Relaxed structures from a DFT study of interstitial Zn in RuSi (P213)

They can include metastable forms and reference structures, such as a clean host or a free molecule. Learned potentials proposed many of the starting structures, and made any amorphous part.

A periodic cell (Ru36Si36Zn, charge +2), relaxed in r2SCAN:
73
Lattice="0 -4.7051 -9.4102 -9.4102 0 4.7051 -4.7051 9.4102 0" pbc="T T T"
Ru -5.252 2.918 -7.657
Si -2.822 -2.78 -7.481
Si -5.078 -4.356 -6.685
Si -5.116 0.409 -6.691
Si -5.143 5.105 -6.683
Ru -7.583 -0.57 -6.462
Ru -2.922 -0.563 -6.496
Ru -7.59 4.159 -6.528
Ru -6.396 -3.029 -5.373
Si -9.335 -1.971 -5.418
Ru -1.79 -2.919 -5.285
Ru -11.189 1.779 -5.259
Ru -6.453 1.889 -5.33
Si -4.276 -1.979 -5.13
Si -8.995 2.808 -5.123
Si -4.27 2.788 -5.096
Si -11.364 -0.398 -4.287
Si -1.915 -0.44 -4.307
Si -6.348 -0.1 -4.308
Si -11.337 4.259 -4.325
Si -6.613 4.293 -4.304
Ru -8.843 -4.126 -4.192
Ru -4.106 0.541 -4.162
Ru -4.156 5.247 -4.152
Ru -8.825 0.626 -4.142
Ru -8.817 5.234 -4.149
Zn -7.801 -1.626 -3.976
Ru -5.3 -1.858 -2.912
Ru -10.05 -1.812 -2.938
Ru -9.98 2.907 -2.904
Ru -5.268 2.879 -2.899
Ru -5.282 7.579 -2.916
Si -12.169 1.909 -2.782
Si -2.803 1.948 -2.797
Si -7.482 6.613 -2.771
Si -7.481 1.951 -2.746
Si -7.456 -3.07 -2.443
Si -9.829 0.391 -1.944
Si -5.13 0.358 -1.915
Si -9.781 5.096 -1.926
Si -5.113 5.091 -1.941
Ru -2.941 -0.608 -1.81
Ru -12.308 4.099 -1.793
Ru -7.597 4.131 -1.787
Ru -2.895 4.146 -1.796
Ru -7.616 -0.593 -1.726
Ru -1.909 1.708 -0.607
Ru -11.2 1.769 -0.57
Ru -6.51 1.762 -0.56
Ru -6.492 6.471 -0.568
Si -9.021 -1.947 -0.391
Si -8.985 2.738 -0.44
Si -4.309 2.746 -0.441
Ru -11.146 6.435 -0.448
Si -8.966 7.436 -0.393
Si -4.291 7.463 -0.434
Si -11.372 4.252 0.446
Si -6.625 4.276 0.413
Si -6.671 8.943 0.393
Si -6.641 -0.432 0.459
Ru -4.169 0.519 0.538
Ru -4.136 5.259 0.541
Ru -8.859 0.543 0.567
Ru -8.81 5.234 0.584
Ru -9.968 2.877 1.749
Ru -5.256 2.896 1.758
Ru -9.948 7.574 1.813
Si -7.453 1.918 1.913
Si -7.456 6.659 1.896
Si -12.174 6.609 1.95
Si -9.839 0.348 2.761
Si -9.796 5.125 2.769
Ru -12.321 8.808 2.892

A periodic cell (Ru36Si36Zn), relaxed in r2SCAN:
73
Lattice="0 -4.7051 -9.4102 -9.4102 0 4.7051 -4.7051 9.4102 0" pbc="T T T"
Ru -5.25 2.922 -7.678
Si -2.825 -2.785 -7.481
Si -5.078 -4.364 -6.689
Si -5.134 0.407 -6.686
Si -5.141 5.115 -6.703
Ru -7.542 -0.596 -6.463
Ru -2.932 -0.571 -6.494
Ru -7.593 4.165 -6.542
Ru -6.378 -3.036 -5.375
Ru -1.788 -2.922 -5.277
Ru -11.185 1.785 -5.253
Ru -6.432 1.943 -5.319
Si -4.266 -1.986 -5.123
Si -8.983 2.812 -5.116
Si -4.255 2.79 -5.084
Si -11.367 -0.399 -4.283
Si -1.915 -0.441 -4.313
Si -6.352 -0.081 -4.343
Si -11.338 4.261 -4.322
Si -6.604 4.282 -4.315
Ru -8.827 -4.11 -4.219
Ru -4.101 0.538 -4.158
Ru -8.845 0.637 -4.146
Ru -8.809 5.225 -4.137
Ru -4.164 5.258 -4.149
Zn -7.811 -1.615 -3.983
Ru -5.306 -1.855 -2.924
Ru -10.062 -1.834 -2.943
Ru -9.985 2.915 -2.902
Ru -5.257 2.878 -2.874
Ru -5.279 7.583 -2.916
Si -12.184 1.926 -2.782
Si -7.472 1.945 -2.752
Si -2.813 1.957 -2.792
Si -7.479 6.616 -2.771
Si -7.446 -3.067 -2.449
Si -9.827 0.377 -1.95
Si -5.134 0.352 -1.916
Si -9.778 5.099 -1.914
Si -5.115 5.091 -1.939
Ru -2.944 -0.613 -1.803
Ru -12.307 4.11 -1.776
Ru -7.6 4.12 -1.777
Ru -2.9 4.167 -1.786
Ru -7.611 -0.585 -1.729
Ru -1.939 1.707 -0.607
Ru -11.209 1.759 -0.591
Ru -6.513 1.759 -0.555
Ru -6.492 6.466 -0.571
Si -9.017 -1.943 -0.397
Si -9.001 2.731 -0.435
Si -4.306 2.737 -0.447
Ru -11.148 6.446 -0.442
Si -8.969 7.43 -0.394
Si -4.289 7.459 -0.442
Si -11.376 4.268 0.45
Si -6.63 4.264 0.421
Si -6.674 8.949 0.394
Si -6.645 -0.441 0.454
Ru -4.182 0.507 0.535
Ru -4.141 5.261 0.549
Ru -8.857 0.54 0.574
Ru -8.809 5.236 0.588
Ru -10.005 2.879 1.742
Ru -5.242 2.882 1.751
Ru -9.947 7.568 1.819
Si -7.446 1.912 1.915
Si -7.442 6.647 1.907
Si -12.171 6.604 1.956
Si -9.838 0.354 2.772
Si -9.773 5.115 2.785
Ru -12.319 8.806 2.891
Si -9.348 2.725 3.977

A periodic cell (Ru36Si36Zn, charge +1, atomic moments summing to 1 μB), relaxed in r2SCAN:
73
Lattice="0 -4.7051 -9.4102 -9.4102 0 4.7051 -4.7051 9.4102 0" pbc="T T T"
Ru -5.251 2.918 -7.666
Si -2.822 -2.782 -7.482
Si -5.077 -4.36 -6.686
Si -5.122 0.411 -6.687
Si -5.142 5.106 -6.691
Ru -7.569 -0.588 -6.458
Ru -2.926 -0.568 -6.494
Ru -7.591 4.162 -6.534
Ru -6.389 -3.033 -5.375
Ru -1.79 -2.92 -5.282
Ru -11.186 1.783 -5.257
Ru -6.445 1.917 -5.33
Si -4.274 -1.981 -5.127
Si -8.988 2.809 -5.121
Si -4.267 2.787 -5.093
Si -11.365 -0.4 -4.286
Si -1.914 -0.44 -4.309
Si -6.352 -0.086 -4.32
Si -11.338 4.26 -4.322
Si -6.612 4.288 -4.307
Ru -8.831 -4.119 -4.205
Ru -4.1 0.541 -4.162
Ru -4.162 5.255 -4.155
Ru -8.837 0.634 -4.146
Ru -8.816 5.23 -4.143
Zn -7.808 -1.618 -3.976
Ru -5.304 -1.857 -2.921
Ru -10.058 -1.827 -2.94
Ru -9.981 2.911 -2.903
Ru -5.264 2.876 -2.887
Ru -5.279 7.579 -2.916
Si -12.173 1.913 -2.781
Si -2.805 1.951 -2.795
Si -7.481 6.615 -2.771
Si -7.479 1.948 -2.748
Si -7.454 -3.07 -2.439
Si -9.824 0.382 -1.949
Si -5.129 0.357 -1.917
Si -9.78 5.097 -1.919
Si -5.113 5.09 -1.944
Ru -2.943 -0.61 -1.806
Ru -12.308 4.099 -1.782
Ru -7.597 4.128 -1.783
Ru -2.897 4.158 -1.791
Ru -7.607 -0.587 -1.724
Ru -1.927 1.705 -0.608
Ru -11.2 1.763 -0.58
Ru -6.509 1.765 -0.556
Ru -6.488 6.468 -0.571
Si -9.019 -1.943 -0.396
Si -8.99 2.735 -0.438
Si -4.305 2.744 -0.441
Ru -11.143 6.44 -0.441
Si -8.968 7.432 -0.395
Si -4.289 7.462 -0.434
Si -11.375 4.258 0.446
Si -6.627 4.27 0.415
Si -6.67 8.947 0.393
Si -6.642 -0.435 0.457
Ru -4.176 0.515 0.537
Ru -4.138 5.261 0.544
Ru -8.858 0.542 0.57
Ru -8.809 5.235 0.585
Ru -9.985 2.878 1.74
Ru -5.25 2.891 1.758
Ru -9.947 7.571 1.816
Si -7.452 1.918 1.914
Si -7.45 6.652 1.902
Si -12.173 6.607 1.952
Si -9.842 0.35 2.765
Si -9.786 5.12 2.774
Ru -12.323 8.808 2.893
Si -9.344 2.727 3.984

A periodic cell (Ru80Si80Zn), relaxed in r2SCAN:
161
Lattice="4.7051 9.4102 9.4102 9.4102 -4.7051 9.4102 4.7051 9.4102 -9.4102" pbc="T T T"
Ru 6.5 8.818 -6.476
Si 5.107 7.471 -5.116
Si 7.462 8.974 -4.244
Si 7.481 13.718 -4.234
Ru 5.271 5.28 -4.145
Ru 5.261 9.993 -4.138
Ru 8.859 7.626 -2.912
Ru 4.143 7.65 -2.945
Ru 8.872 12.338 -2.876
Si 6.643 6.655 -2.765
Si 6.648 11.355 -2.748
Si 4.282 5.146 -1.967
Si 8.982 5.112 -1.943
Si 9.005 9.836 -1.924
Si 9.007 14.545 -1.925
Ru 6.49 4.16 -1.786
Ru 6.505 8.866 -1.792
Ru 11.2 8.874 -1.773
Ru 3.02 1.697 -0.658
Ru 12.188 6.445 -0.608
Ru 7.622 6.512 -0.568
Ru 7.622 11.213 -0.55
Si 5.146 2.75 -0.42
Si 5.164 7.536 -0.381
Si 9.813 7.478 -0.42
Si 9.829 12.196 -0.405
Si 7.49 4.292 0.405
Si 12.138 4.259 0.411
Si 3.067 4.65 0.387
Si 7.479 9.016 0.422
Si 12.16 9.041 0.431
Si 7.473 13.709 0.423
Ru 0.568 0.597 0.52
Ru 9.934 5.245 0.569
Ru 5.312 5.292 0.571
Ru 5.276 9.984 0.575
Ru 9.97 9.993 0.571
Ru 9.972 14.695 0.571
Zn 1.607 3.115 0.74
Ru 4.118 2.888 1.787
Ru 8.834 2.911 1.796
Ru 4.153 7.641 1.832
Ru 8.849 7.627 1.784
Ru 13.469 7.609 1.776
Ru 8.848 12.339 1.796
Ru 8.844 17.053 1.788
Si 6.636 1.945 1.948
Si 11.293 6.638 1.947
Si 6.648 11.36 1.946
Si 11.348 11.364 1.941
Si 11.361 16.041 1.941
Si 6.651 6.678 1.956
Si 1.963 1.653 2.269
Si 13.677 5.138 2.736
Si 4.329 0.42 2.792
Si 4.285 5.104 2.797
Si 8.983 5.112 2.773
Si 8.991 9.833 2.77
Si 13.702 9.822 2.76
Si 8.997 14.539 2.77
Ru 11.191 4.145 2.909
Ru 6.481 4.15 2.921
Ru 6.51 8.867 2.929
Ru 11.188 8.856 2.919
Ru 11.199 13.562 2.921
Ru 7.631 1.807 4.147
Ru 12.322 1.799 4.134
Ru 7.621 6.499 4.139
Ru 12.315 6.506 4.142
Ru 7.621 11.214 4.148
Ru 12.33 11.2 4.131
Ru 12.326 15.907 4.152
Ru 2.973 1.764 4.27
Si 5.157 2.777 4.327
Si 9.826 2.775 4.296
Si 5.118 7.481 4.291
Si 9.821 7.475 4.284
Si 14.502 7.491 4.31
Si 9.827 12.182 4.279
Si 14.525 12.179 4.291
Si 7.469 -0.389 5.114
Si 7.473 4.3 5.123
Si 12.179 4.312 5.104
Si 7.468 9.004 5.125
Si 12.181 9.003 5.117
Si 7.474 13.715 5.132
Si 12.174 13.705 5.123
Ru 5.298 0.575 5.294
Ru 9.976 0.575 5.292
Ru 5.27 5.272 5.279
Ru 9.969 5.274 5.257
Ru 5.263 9.982 5.281
Ru 9.983 9.978 5.255
Ru 14.673 9.979 5.283
Ru 14.671 14.672 5.268
Ru 8.817 -1.786 6.464
Ru 8.853 2.935 6.498
Ru 4.136 7.622 6.495
Ru 8.849 7.61 6.485
Ru 13.553 7.626 6.502
Ru 8.868 12.338 6.472
Ru 13.535 12.32 6.487
Si 6.591 -2.741 6.604
Si 11.358 1.98 6.616
Si 6.649 6.638 6.645
Si 11.352 6.644 6.64
Si 6.67 11.345 6.627
Si 16.051 11.343 6.646
Si 11.345 11.361 6.638
Si 6.66 1.951 6.659
Si 9.044 9.781 7.425
Si 9.033 0.446 7.49
Si 8.995 5.14 7.465
Si 13.706 5.135 7.467
Si 13.698 9.829 7.475
Ru 6.505 4.16 7.631
Ru 11.199 4.192 7.594
Ru 6.491 8.828 7.607
Ru 11.216 8.842 7.62
Ru 15.904 8.853 7.631
Ru 15.876 13.52 7.62
Ru 11.261 -0.56 7.655
Si 9.482 -1.947 8.696
Ru 12.378 1.962 8.806
Ru 12.324 11.206 8.848
Ru 7.628 1.817 8.855
Ru 7.63 6.507 8.855
Ru 12.337 6.506 8.855
Ru 17.031 11.2 8.854
Si 9.823 2.838 8.994
Si 5.116 7.486 8.995
Si 9.834 7.48 9.007
Si 14.533 7.479 9.004
Si 14.515 12.167 8.997
Si 7.471 4.309 9.83
Si 12.192 4.312 9.829
Si 7.488 8.982 9.804
Si 12.191 9.001 9.826
Ru 9.98 0.661 9.972
Ru 9.984 5.281 9.977
Ru 10 9.96 9.989
Ru 14.68 9.975 9.981
Ru 8.836 2.945 11.206
Ru 8.849 7.63 11.216
Ru 13.558 7.628 11.205
Si 16.052 11.354 11.348
Si 11.349 1.971 11.376
Si 11.355 6.651 11.352
Si 9.001 5.132 12.184
Si 13.707 5.126 12.191
Si 13.703 9.83 12.185
Ru 11.196 4.147 12.333
Ru 11.211 8.852 12.333
Ru 15.902 8.857 12.338
Ru 11.208 -0.563 12.407
Ru 12.321 6.503 13.545
Ru 12.32 1.793 13.57
Si 9.826 7.476 13.702
Si 14.528 7.469 13.688
Si 12.171 4.298 14.533
Si 13.686 5.088 16.89

A periodic cell (Ru80Si80Zn, charge +2), relaxed in r2SCAN:
161
Lattice="4.7051 9.4102 9.4102 9.4102 -4.7051 9.4102 4.7051 9.4102 -9.4102" pbc="T T T"
Ru 6.501 8.806 -6.489
Si 5.105 7.465 -5.119
Si 7.462 8.963 -4.253
Ru 5.27 5.275 -4.153
Si 7.476 13.71 -4.235
Ru 5.266 9.983 -4.147
Ru 4.143 7.645 -2.943
Ru 8.859 7.617 -2.91
Ru 8.87 12.329 -2.878
Si 6.643 6.649 -2.772
Si 6.646 11.35 -2.748
Si 4.294 5.141 -1.977
Si 8.983 5.112 -1.943
Si 9.007 9.828 -1.927
Si 9.005 14.536 -1.927
Ru 6.488 4.154 -1.787
Ru 6.504 8.86 -1.8
Ru 11.204 8.852 -1.781
Ru 3.013 1.691 -0.663
Ru 12.206 6.434 -0.601
Ru 7.614 6.507 -0.572
Ru 7.621 11.202 -0.554
Si 5.139 2.74 -0.425
Si 5.155 7.521 -0.401
Si 9.807 7.472 -0.418
Si 9.825 12.188 -0.408
Si 12.135 4.248 0.41
Si 7.495 4.285 0.4
Si 3.066 4.632 0.404
Si 7.474 9.006 0.416
Si 12.149 9.033 0.427
Si 7.467 13.702 0.418
Ru 0.556 0.591 0.529
Ru 9.934 5.246 0.561
Ru 5.312 5.282 0.559
Ru 5.271 9.976 0.564
Ru 9.966 9.985 0.563
Ru 9.97 14.687 0.563
Zn 1.612 3.097 0.735
Ru 4.116 2.886 1.794
Ru 8.837 2.907 1.792
Ru 4.143 7.627 1.8
Ru 8.844 7.625 1.786
Ru 13.478 7.624 1.766
Ru 8.845 12.332 1.791
Ru 8.845 17.042 1.79
Si 6.638 1.936 1.944
Si 11.292 6.637 1.943
Si 6.645 11.353 1.939
Si 11.345 11.358 1.941
Si 11.363 16.027 1.935
Si 6.649 6.668 1.95
Si 1.955 1.641 2.267
Si 13.673 5.117 2.742
Si 4.331 0.409 2.787
Si 4.295 5.098 2.796
Si 8.982 5.108 2.769
Si 8.991 9.829 2.765
Si 13.696 9.827 2.767
Si 8.995 14.531 2.764
Ru 6.485 4.141 2.916
Ru 11.19 4.141 2.906
Ru 6.495 8.854 2.923
Ru 11.186 8.852 2.917
Ru 11.197 13.558 2.915
Ru 7.628 1.794 4.147
Ru 12.319 1.794 4.132
Ru 7.614 6.49 4.138
Ru 12.316 6.502 4.128
Ru 7.615 11.2 4.141
Ru 12.323 11.198 4.135
Ru 12.329 15.904 4.148
Ru 2.974 1.756 4.258
Si 5.158 2.77 4.33
Si 9.823 2.771 4.289
Si 5.115 7.467 4.29
Si 9.816 7.471 4.282
Si 14.498 7.484 4.315
Si 9.821 12.177 4.276
Si 14.52 12.177 4.292
Si 7.469 -0.401 5.112
Si 7.472 4.294 5.121
Si 12.175 4.305 5.102
Si 7.464 8.996 5.122
Si 12.176 9 5.117
Si 7.47 13.708 5.12
Si 12.172 13.7 5.115
Ru 5.295 0.564 5.29
Ru 9.973 0.566 5.276
Ru 5.267 5.265 5.272
Ru 9.97 5.27 5.253
Ru 5.253 9.974 5.268
Ru 9.975 9.975 5.252
Ru 14.668 9.979 5.276
Ru 14.667 14.67 5.261
Ru 8.841 -1.795 6.45
Ru 8.852 2.925 6.494
Ru 4.134 7.607 6.488
Ru 8.844 7.605 6.483
Ru 13.549 7.619 6.497
Ru 8.858 12.338 6.471
Ru 13.534 12.323 6.488
Si 6.603 -2.756 6.606
Si 11.347 1.979 6.606
Si 6.644 6.631 6.645
Si 11.348 6.641 6.64
Si 6.666 11.34 6.62
Si 16.049 11.335 6.647
Si 11.341 11.355 6.637
Si 6.656 1.945 6.657
Si 9.039 9.777 7.424
Si 9.017 0.444 7.469
Si 8.992 5.134 7.46
Si 13.704 5.132 7.463
Si 13.696 9.821 7.472
Ru 11.231 -0.553 7.649
Ru 6.503 4.15 7.627
Ru 11.199 4.181 7.597
Ru 6.482 8.824 7.606
Ru 11.21 8.838 7.618
Ru 15.904 8.847 7.625
Ru 15.875 13.519 7.614
Si 9.487 -1.951 8.695
Ru 12.363 1.915 8.792
Ru 12.319 11.198 8.842
Ru 7.632 1.803 8.854
Ru 7.627 6.5 8.852
Ru 12.334 6.502 8.851
Ru 17.027 11.196 8.853
Si 9.815 2.83 8.991
Si 5.112 7.477 8.997
Si 9.83 7.476 9.003
Si 14.531 7.474 9
Si 14.513 12.162 8.994
Si 7.469 4.302 9.828
Si 12.181 4.314 9.824
Si 7.482 8.974 9.798
Si 12.189 8.994 9.822
Ru 9.991 0.644 9.976
Ru 9.976 5.279 9.973
Ru 9.994 9.959 9.982
Ru 14.674 9.97 9.973
Ru 8.839 2.935 11.204
Ru 8.846 7.623 11.212
Ru 13.556 7.618 11.203
Si 11.353 6.645 11.35
Si 16.049 11.348 11.344
Si 11.34 1.97 11.378
Si 8.999 5.125 12.179
Si 13.7 5.119 12.177
Si 13.701 9.822 12.176
Ru 11.199 4.146 12.331
Ru 11.211 8.842 12.33
Ru 15.903 8.852 12.329
Ru 11.196 -0.58 12.398
Ru 12.32 1.778 13.558
Ru 12.319 6.488 13.551
Si 9.826 7.47 13.702
Si 14.532 7.457 13.67
Si 12.167 4.286 14.533
Si 13.678 5.076 16.874

A periodic cell (Ru80Si80Zn, charge +1, atomic moments summing to 1.1 μB), relaxed in r2SCAN:
161
Lattice="4.7051 9.4102 9.4102 9.4102 -4.7051 9.4102 4.7051 9.4102 -9.4102" pbc="T T T"
Ru 6.499 8.811 -6.485
Si 5.105 7.468 -5.117
Si 7.459 8.967 -4.249
Si 7.477 13.715 -4.232
Ru 5.268 5.276 -4.149
Ru 5.263 9.99 -4.145
Ru 8.857 7.621 -2.907
Ru 4.143 7.65 -2.947
Ru 8.869 12.334 -2.875
Si 6.641 6.653 -2.768
Si 6.646 11.353 -2.748
Si 4.285 5.144 -1.972
Si 8.98 5.112 -1.941
Si 9.006 9.832 -1.923
Si 9.004 14.541 -1.925
Ru 6.486 4.158 -1.785
Ru 6.503 8.865 -1.796
Ru 11.202 8.861 -1.774
Ru 3.012 1.693 -0.658
Ru 12.197 6.436 -0.604
Ru 7.615 6.51 -0.569
Ru 7.62 11.207 -0.551
Si 5.137 2.744 -0.422
Si 5.159 7.53 -0.39
Si 9.809 7.474 -0.415
Si 9.825 12.191 -0.404
Si 7.491 4.289 0.403
Si 12.133 4.253 0.412
Si 3.06 4.648 0.401
Si 7.475 9.01 0.419
Si 12.156 9.037 0.432
Si 7.467 13.704 0.421
Ru 0.56 0.592 0.528
Ru 9.931 5.246 0.565
Ru 5.312 5.288 0.564
Ru 5.271 9.98 0.568
Ru 9.966 9.988 0.568
Ru 9.969 14.691 0.567
Zn 1.605 3.111 0.742
Ru 4.114 2.89 1.791
Ru 8.833 2.909 1.795
Ru 4.144 7.634 1.817
Ru 8.844 7.626 1.788
Ru 13.466 7.607 1.773
Ru 8.843 12.335 1.796
Ru 8.843 17.047 1.793
Si 6.633 1.941 1.948
Si 11.288 6.635 1.949
Si 6.645 11.356 1.944
Si 11.345 11.36 1.943
Si 11.361 16.032 1.939
Si 6.646 6.673 1.954
Si 1.951 1.65 2.272
Si 13.671 5.128 2.742
Si 4.329 0.416 2.789
Si 4.287 5.103 2.798
Si 8.979 5.109 2.773
Si 8.989 9.831 2.769
Si 13.699 9.82 2.762
Si 8.994 14.534 2.768
Ru 6.48 4.145 2.92
Ru 11.188 4.142 2.91
Ru 6.5 8.86 2.928
Ru 11.184 8.852 2.919
Ru 11.196 13.56 2.918
Ru 12.318 1.796 4.135
Ru 7.612 6.493 4.14
Ru 12.309 6.503 4.141
Ru 7.615 11.205 4.146
Ru 12.325 11.197 4.134
Ru 7.625 1.798 4.15
Ru 12.328 15.907 4.151
Ru 2.973 1.755 4.264
Si 5.154 2.772 4.331
Si 9.822 2.773 4.295
Si 5.114 7.475 4.293
Si 9.814 7.471 4.285
Si 14.495 7.488 4.311
Si 9.822 12.179 4.28
Si 14.519 12.178 4.293
Si 7.468 -0.397 5.115
Si 7.469 4.296 5.124
Si 12.172 4.308 5.106
Si 7.463 8.999 5.126
Si 12.176 9.001 5.118
Si 7.469 13.71 5.128
Si 12.17 13.702 5.119
Ru 5.296 0.568 5.294
Ru 9.974 0.571 5.284
Ru 5.265 5.27 5.275
Ru 9.964 5.271 5.256
Ru 5.253 9.977 5.274
Ru 9.975 9.976 5.255
Ru 14.668 9.98 5.28
Ru 14.665 14.672 5.265
Ru 8.829 -1.792 6.456
Ru 8.85 2.928 6.498
Ru 4.135 7.613 6.495
Ru 8.844 7.608 6.486
Ru 13.549 7.622 6.5
Ru 8.862 12.337 6.474
Ru 13.532 12.323 6.489
Si 6.597 -2.749 6.608
Si 11.351 1.98 6.614
Si 6.644 6.634 6.649
Si 11.347 6.642 6.642
Si 6.666 11.342 6.625
Si 16.049 11.338 6.649
Si 11.339 11.358 6.639
Si 6.655 1.948 6.662
Si 9.037 9.78 7.427
Si 9.023 0.445 7.483
Si 8.989 5.136 7.463
Si 13.703 5.135 7.464
Si 13.694 9.824 7.474
Ru 6.501 4.156 7.629
Ru 11.196 4.187 7.597
Ru 6.484 8.826 7.608
Ru 11.21 8.841 7.62
Ru 15.902 8.851 7.628
Ru 15.871 13.518 7.617
Ru 11.239 -0.562 7.652
Si 9.482 -1.95 8.699
Ru 12.376 1.939 8.797
Ru 12.317 11.201 8.845
Ru 7.625 1.812 8.857
Ru 7.627 6.503 8.856
Ru 12.334 6.503 8.854
Ru 17.026 11.198 8.857
Si 9.817 2.834 8.994
Si 5.111 7.482 9
Si 9.831 7.478 9.007
Si 14.53 7.476 9.003
Si 14.511 12.164 8.998
Si 7.468 4.305 9.83
Si 12.183 4.312 9.826
Si 7.482 8.978 9.801
Si 12.187 8.996 9.825
Ru 9.981 0.658 9.973
Ru 9.977 5.281 9.975
Ru 9.994 9.96 9.984
Ru 14.673 9.973 9.977
Ru 8.836 2.94 11.205
Ru 8.846 7.626 11.216
Ru 13.554 7.622 11.205
Si 16.048 11.351 11.347
Si 11.342 1.969 11.379
Si 11.352 6.647 11.352
Si 8.998 5.128 12.182
Si 13.702 5.123 12.184
Si 13.699 9.826 12.181
Ru 11.196 4.148 12.334
Ru 11.209 8.846 12.333
Ru 15.9 8.854 12.334
Ru 11.205 -0.572 12.408
Ru 12.318 1.789 13.568
Ru 12.316 6.492 13.55
Si 9.825 7.473 13.705
Si 14.528 7.462 13.68
Si 12.166 4.289 14.535
Si 13.678 5.08 16.883

A periodic cell (Ru36Si36Zn, charge +2), relaxed in r2SCAN:
73
Lattice="0 -4.7051 -9.4102 -9.4102 0 4.7051 -4.7051 9.4102 0" pbc="T T T"
Ru -5.261 2.934 -7.629
Si -2.77 -2.741 -7.488
Si -4.947 0.643 -6.774
Si -5.139 5.131 -6.669
Si -5.106 -4.306 -6.646
Ru -7.701 -0.563 -6.519
Ru -2.854 -0.53 -6.517
Ru -7.599 4.162 -6.505
Ru -6.452 -2.953 -5.315
Ru -1.778 -2.907 -5.27
Si -9.205 -2.018 -5.33
Ru -11.252 1.845 -5.27
Ru -6.466 1.767 -5.284
Si -4.099 -2.052 -5.112
Si -4.286 2.786 -5.085
Si -9.037 2.861 -5.123
Si -5.909 -0.559 -5.038
Si -11.33 -0.38 -4.298
Si -1.887 -0.384 -4.302
Si -11.364 4.294 -4.309
Si -6.625 4.279 -4.295
Ru -8.845 -4.126 -4.18
Ru -8.973 0.734 -4.159
Ru -4.068 0.551 -4.148
Ru -8.821 5.251 -4.136
Ru -4.169 5.265 -4.124
Zn -7.663 -1.175 -3.908
Ru -9.967 -1.814 -2.931
Ru -5.291 -1.816 -2.912
Ru -5.272 2.879 -2.898
Ru -10.012 2.988 -2.9
Ru -5.298 7.611 -2.903
Si -7.471 1.914 -2.759
Si -12.158 1.98 -2.795
Si -2.806 1.975 -2.747
Si -7.494 6.644 -2.733
Si -7.475 -2.955 -2.556
Si -5.175 0.402 -1.955
Si -9.826 0.434 -1.936
Si -9.794 5.146 -1.903
Si -5.149 5.107 -1.935
Ru -2.954 -0.562 -1.772
Ru -7.605 4.143 -1.788
Ru -12.346 4.158 -1.778
Ru -2.927 4.166 -1.783
Ru -7.62 -0.522 -1.634
Ru -11.2 1.817 -0.575
Ru -1.881 1.764 -0.561
Ru -6.518 1.822 -0.518
Ru -11.195 6.484 -0.485
Ru -6.511 6.497 -0.548
Si -9.013 -1.931 -0.376
Si -9.013 2.794 -0.415
Si -4.322 2.804 -0.386
Si -9.009 7.485 -0.386
Si -4.32 7.511 -0.438
Si -11.385 4.291 0.435
Si -6.668 4.301 0.421
Si -6.7 8.986 0.426
Si -6.65 -0.361 0.511
Ru -4.124 5.301 0.506
Ru -8.887 0.598 0.593
Ru -4.183 0.598 0.586
Ru -8.86 5.273 0.571
Ru -10.021 2.913 1.777
Ru -9.973 7.621 1.814
Si -7.473 1.953 1.908
Ru -5.268 3.012 1.852
Si -12.2 6.667 1.937
Si -7.485 6.658 1.945
Si -9.871 0.393 2.771
Si -9.879 5.154 2.765
Ru -12.342 8.873 2.896

A periodic cell (Ru36Si36Zn, charge +2), relaxed in r2SCAN:
73
Lattice="0 -4.7051 -9.4102 -9.4102 0 4.7051 -4.7051 9.4102 0" pbc="T T T"
Ru -5.302 2.921 -7.625
Si -2.785 -2.73 -7.476
Si -5.13 0.441 -6.658
Si -5.124 -4.225 -6.623
Si -5.175 5.124 -6.641
Ru -7.532 -0.578 -6.455
Ru -2.934 -0.526 -6.508
Ru -7.637 4.185 -6.489
Ru -1.841 -2.881 -5.282
Ru -11.14 1.778 -5.263
Ru -6.534 1.812 -5.26
Ru -6.485 -2.87 -5.214
Si -4.382 2.779 -5.153
Si -8.954 -1.974 -5.066
Si -4.291 -1.917 -5.095
Si -8.977 2.795 -5.082
Si -11.394 -0.431 -4.271
Si -2.004 -0.39 -4.311
Si -11.338 4.32 -4.275
Si -6.653 4.322 -4.29
Si -6.598 -0.393 -4.243
Ru -4.23 5.215 -4.226
Ru -8.875 -4.126 -4.128
Ru -4.18 0.584 -4.15
Ru -8.857 5.273 -4.129
Ru -8.81 0.545 -4.05
Ru -9.983 -1.778 -2.892
Ru -5.267 -1.791 -2.871
Ru -9.962 2.908 -2.901
Ru -5.303 2.913 -2.901
Ru -5.426 7.67 -2.926
Si -7.489 -2.756 -2.771
Si -12.169 1.928 -2.814
Si -2.809 1.931 -2.74
Si -7.477 1.984 -2.73
Si -7.559 6.678 -2.74
Si -5.165 5.132 -1.96
Si -9.815 0.387 -1.886
Si -5.149 0.432 -1.917
Ru -12.358 4.117 -1.885
Si -9.83 5.115 -1.949
Ru -2.948 -0.504 -1.773
Ru -7.63 4.178 -1.754
Ru -2.941 4.152 -1.808
Ru -7.606 -0.593 -1.723
Ru -11.235 1.781 -0.567
Ru -1.796 1.832 -0.559
Ru -11.202 6.427 -0.572
Ru -6.514 6.536 -0.564
Ru -6.524 1.804 -0.542
Si -9.044 -1.941 -0.384
Si -9.007 2.785 -0.399
Si -4.336 2.784 -0.411
Si -9 7.509 -0.415
Si -4.317 7.547 -0.402
Si -11.574 3.979 0.233
Si -6.607 4.319 0.421
Si -6.658 9.036 0.416
Si -6.679 -0.37 0.474
Ru -4.154 5.299 0.53
Ru -8.893 0.602 0.564
Ru -4.139 0.608 0.565
Ru -8.809 5.294 0.623
Si -10.925 5.616 1.595
Ru -5.266 2.922 1.799
Ru -9.992 2.955 1.794
Ru -9.955 7.704 1.779
Si -7.456 1.934 1.95
Si -7.477 6.699 1.944
Zn -12.624 6.867 2.068
Si -9.858 0.445 2.769
Ru -7.614 -0.396 2.966
Si -9.607 4.918 3.189
